Relaxed structures: TaVMoO8

Biaxial strain was applied to TaVMoO8 in the (100) plane. Positive strain is tensile. Indices refer to the conventional cell of the ordered crystal (Cm). The atoms and the rest of the lattice relaxed, so that the only stress is the imposed one.

TaVMoO8 (Cm), unstable to distortion according to a learned potential, relaxed in r2SCAN (VASP):
{"group": "Cm", "cell": {"a": 19.918, "b": 3.742, "c": 3.943, "beta": 90.36}, "sites": [["Mo", "2a", 0.4997, 0.5, 0.5681], ["O", "2a", 0.0911, 0, 0.5041], ["O", "2a", 0.1842, 0, 0.0098], ["O", "2a", 0.2148, 0.5, 0.4974], ["O", "2a", 0.2948, 0, 0.4859], ["O", "2a", 0.3141, 0.5, 0.9959], ["O", "2a", 0.402, 0.5, 0.4885], ["O", "2a", 0.4948, 0, 0.5006], ["O", "2a", 0.4974, 0.5, 0.0025], ["Ta", "2a", 0.1898, 0, 0.5439], ["V", "2a", 0.3174, 0.5, 0.4032]]}

TaVMoO8 (Cm), unstable to distortion according to a learned potential, relaxed in PBEsol (VASP):
{"group": "Cm", "cell": {"a": 19.95, "b": 3.742, "c": 3.905, "beta": 90.4}, "sites": [["Mo", "2a", 0.5, 0.5, 0.5638], ["O", "2a", 0.091, 0, 0.5059], ["O", "2a", 0.183, 0, 0.01], ["O", "2a", 0.2152, 0.5, 0.4997], ["O", "2a", 0.2946, 0, 0.4868], ["O", "2a", 0.3142, 0.5, 0.9954], ["O", "2a", 0.402, 0.5, 0.49], ["O", "2a", 0.4948, 0, 0.5025], ["O", "2a", 0.4973, 0.5, 0.0059], ["Ta", "2a", 0.1902, 0, 0.5326], ["V", "2a", 0.3177, 0.5, 0.4075]]}

TaVMoO8 (Cm), -1.5% biaxial strain in the (100) plane, relaxed in r2SCAN (VASP):
{"group": "Cm", "cell": {"a": 20.141, "b": 3.686, "c": 3.884, "beta": 90.46}, "sites": [["Mo", "2a", 0.0005, 0, 0.5625], ["O", "2a", 0.0907, 0, 0.5072], ["O", "2a", 0.1813, 0, 0.0115], ["O", "2a", 0.2158, 0.5, 0.5], ["O", "2a", 0.2943, 0, 0.4929], ["O", "2a", 0.3146, 0.5, 0.9975], ["O", "2a", 0.4025, 0.5, 0.4923], ["O", "2a", 0.4944, 0, 0.4876], ["O", "2a", 0.4975, 0.5, 0.0039], ["Ta", "2a", 0.1893, 0, 0.5324], ["V", "2a", 0.319, 0.5, 0.4123]]}

TaVMoO8 (Cm), -1.5% biaxial strain in the (100) plane, relaxed in PBEsol (VASP):
{"group": "Cm", "cell": {"a": 20.176, "b": 3.686, "c": 3.846, "beta": 90.51}, "sites": [["Mo", "2a", 0.001, 0, 0.5583], ["O", "2a", 0.0907, 0, 0.5089], ["O", "2a", 0.1796, 0, 0.0101], ["O", "2a", 0.2164, 0.5, 0.5037], ["O", "2a", 0.294, 0, 0.4936], ["O", "2a", 0.3147, 0.5, 0.9973], ["O", "2a", 0.4026, 0.5, 0.4942], ["O", "2a", 0.4943, 0, 0.4901], ["O", "2a", 0.4973, 0.5, 0.0074], ["Ta", "2a", 0.1899, 0, 0.519], ["V", "2a", 0.3195, 0.5, 0.4173]]}

TaVMoO8 (Cm), -3% biaxial strain in the (100) plane, relaxed in r2SCAN (VASP):
{"group": "Cm", "cell": {"a": 20.383, "b": 3.63, "c": 3.825, "beta": 90.58}, "sites": [["Mo", "2a", 0.4982, 0.5, 0.4436], ["O", "2a", 0.0024, 0, 0.9957], ["O", "2a", 0.0065, 0.5, 0.5268], ["O", "2a", 0.097, 0, 0.5029], ["O", "2a", 0.1848, 0, 0.9996], ["O", "2a", 0.2063, 0.5, 0.5], ["O", "2a", 0.2831, 0, 0.4954], ["O", "2a", 0.3222, 0.5, 0.9884], ["O", "2a", 0.4096, 0.5, 0.4905], ["Ta", "2a", 0.3108, 0.5, 0.4804], ["V", "2a", 0.1791, 0, 0.5767]]}

TaVMoO8 (Cm), -3% biaxial strain in the (100) plane, relaxed in PBEsol (VASP):
{"group": "Cm", "cell": {"a": 20.403, "b": 3.63, "c": 3.788, "beta": 90.61}, "sites": [["Mo", "2a", 0.0023, 0, 0.5509], ["O", "2a", 0.0906, 0, 0.5104], ["O", "2a", 0.176, 0, 0.0112], ["O", "2a", 0.2174, 0.5, 0.5072], ["O", "2a", 0.2935, 0, 0.5004], ["O", "2a", 0.3152, 0.5, 0.9987], ["O", "2a", 0.4031, 0.5, 0.4979], ["O", "2a", 0.4933, 0, 0.475], ["O", "2a", 0.4973, 0.5, 0.0064], ["Ta", "2a", 0.1899, 0, 0.5151], ["V", "2a", 0.3213, 0.5, 0.4269]]}

TaVMoO8 (Cm), -4.5% biaxial strain in the (100) plane, relaxed in r2SCAN (VASP):
{"group": "Cm", "cell": {"a": 20.643, "b": 3.574, "c": 3.765, "beta": 90.72}, "sites": [["Mo", "2a", 0.0034, 0, 0.5482], ["O", "2a", 0.0903, 0, 0.5099], ["O", "2a", 0.1742, 0, 0.0126], ["O", "2a", 0.2179, 0.5, 0.5078], ["O", "2a", 0.2932, 0, 0.5069], ["O", "2a", 0.3156, 0.5, 0.0025], ["O", "2a", 0.4035, 0.5, 0.501], ["O", "2a", 0.4919, 0, 0.458], ["O", "2a", 0.4977, 0.5, 0.0021], ["Ta", "2a", 0.1896, 0, 0.517], ["V", "2a", 0.3228, 0.5, 0.434]]}

TaVMoO8 (Cm), -4.5% biaxial strain in the (100) plane, relaxed in PBEsol (VASP):
{"group": "Cm", "cell": {"a": 20.658, "b": 3.574, "c": 3.729, "beta": 90.71}, "sites": [["Mo", "2a", 0.0038, 0, 0.5425], ["O", "2a", 0.0904, 0, 0.5107], ["O", "2a", 0.1726, 0, 0.0127], ["O", "2a", 0.2185, 0.5, 0.5095], ["O", "2a", 0.293, 0, 0.5071], ["O", "2a", 0.3156, 0.5, 0.0004], ["O", "2a", 0.4036, 0.5, 0.5013], ["O", "2a", 0.4918, 0, 0.4594], ["O", "2a", 0.4971, 0.5, 0.0035], ["Ta", "2a", 0.1903, 0, 0.5157], ["V", "2a", 0.3232, 0.5, 0.4372]]}

TaVMoO8 (Cm), -4.5% biaxial strain in the (100) plane, other dimensions held, relaxed in r2SCAN (VASP):
{"group": "Cm", "cell": {"a": 19.917, "b": 3.574, "c": 3.765, "beta": 90.34}, "sites": [["Mo", "2a", 0.0009, 0, 0.5651], ["O", "2a", 0.0908, 0, 0.5122], ["O", "2a", 0.1765, 0, 0.0151], ["O", "2a", 0.2182, 0.5, 0.5024], ["O", "2a", 0.2953, 0, 0.4957], ["O", "2a", 0.3154, 0.5, 0.9859], ["O", "2a", 0.4035, 0.5, 0.4969], ["O", "2a", 0.4928, 0, 0.472], ["O", "2a", 0.4972, 0.5, 0.0174], ["Ta", "2a", 0.189, 0, 0.5227], ["V", "2a", 0.3204, 0.5, 0.4146]]}

TaVMoO8 (Cm), -4.5% biaxial strain in the (100) plane, other dimensions held, relaxed in PBEsol (VASP):
{"group": "Cm", "cell": {"a": 19.95, "b": 3.574, "c": 3.729, "beta": 90.39}, "sites": [["Mo", "2a", 0.0016, 0, 0.5588], ["O", "2a", 0.0911, 0, 0.5134], ["O", "2a", 0.1743, 0, 0.0142], ["O", "2a", 0.2188, 0.5, 0.5051], ["O", "2a", 0.2951, 0, 0.497], ["O", "2a", 0.3154, 0.5, 0.985], ["O", "2a", 0.4036, 0.5, 0.4981], ["O", "2a", 0.4923, 0, 0.4725], ["O", "2a", 0.497, 0.5, 0.0181], ["Ta", "2a", 0.1899, 0, 0.5185], ["V", "2a", 0.321, 0.5, 0.4193]]}
